Orthorhombic ZnCd3SSeTe2 from first principles

This crystal was modelled from Cd4SSeTe2 (Pmm2; itself made from Cd2SeTe by substitution) by replacing 25% of the Cd by Zn in an ordered pattern.

How was it computed?
The geometry is from PBE (VASP, 450 eV cutoff) under symmetry constraints. Single-point runs followed with r2SCAN+rVV10 (VASP). Values from the machine-learned potential MACE-MPA-0 follow a separate relaxation.

Computing times, on virtual CPUs of a shared server
Method | k-points | One run
PBE (VASP) | 6×3×4 | 1.9 min on 1 CPU
r2SCAN+rVV10 (VASP) | 6×3×4 | 18 min on 2 CPUs
MACE-MPA-0 | n/a | under 1 s on 1 CPU
One run is the wall time to compute the 8-atom cell from scratch, at fixed geometry with those k-points, plus any analysis of its bands, orbitals and charges, which differs between methods.

Spin-orbit coupling is left out of the properties listed below, though the crystal holds Te. The formation energy's elemental references include the S8 molecule.

Where are the atoms?
data_ZnCd3SSeTe2
_symmetry_space_group_name_H-M 'Pmm2'
_symmetry_Int_Tables_number 25
_cell_length_a 4.39
_cell_length_b 8.848
_cell_length_c 6.229
_cell_angle_alpha 90
_cell_angle_beta 90
_cell_angle_gamma 90
loop_
_atom_site_label
_atom_site_fract_x
_atom_site_fract_y
_atom_site_fract_z
S1 0.5 0.5 0.9913
Se1 0.5 0 0.0275
Zn1 0 0 0.2405
Cd1 0.5 0.2496 0.774
Cd2 0 0.5 0.2166
Te1 0 0.2432 0.488

What does the calculation predict?
Property | Method and value
Band gap (eV) | PBE gives 0.45, r2SCAN+rVV10 gives 0.86
Formation energy (eV/atom) | PBE gives −0.523, MACE-MPA-0 gives −0.547
Volume per atom (Å³) | PBE gives 30.25, MACE-MPA-0 gives 30.50
Bulk modulus (GPa) | PBE gives 44, MACE-MPA-0 gives 43
Harmonic-mean electron mass (m_e) | PBE gives 0.062
Harmonic-mean hole mass (m_e) | PBE gives 0.15

In PBE the gap is direct; the valence edge is mainly Te p.

What is known of its stability?
At 0 K, PBE finds no imaginary vibration at the zone centre. Its PBE energy of mixing from Cd4SSeTe2 and Zn4SSeTe2 in the Pmm2 structure is +6 meV/atom.